Relaxed structures: AlAs

In AlAs, one As atom in 16 was replaced by C, Si or P. All runs used one cell of 32 atoms, in which the atoms and the lattice relaxed.

C substituting for As in AlAs (F-43m), 1 in 16, relaxed in PBE (Quantum ESPRESSO):
{"group": "I-43m", "cell": {"a": 11.306}, "sites": [["Al", "8c", 0.1027, 0.1027, 0.1027], ["Al", "24g", 0.126, 0.372, 0.372], ["As", "6b", 0, 0, 0.5], ["As", "24g", 0.0025, 0.244, 0.244], ["C", "2a", 0, 0, 0]]}

P substituting for As in AlAs (F-43m), 1 in 16, relaxed in PBE (Quantum ESPRESSO):
{"group": "I-43m", "cell": {"a": 11.438}, "sites": [["Al", "8c", 0.1216, 0.1216, 0.1216], ["Al", "24g", 0.1251, 0.3745, 0.3745], ["As", "6b", 0, 0, 0.5], ["As", "24g", 0.0001, 0.249, 0.249], ["P", "2a", 0, 0, 0]]}
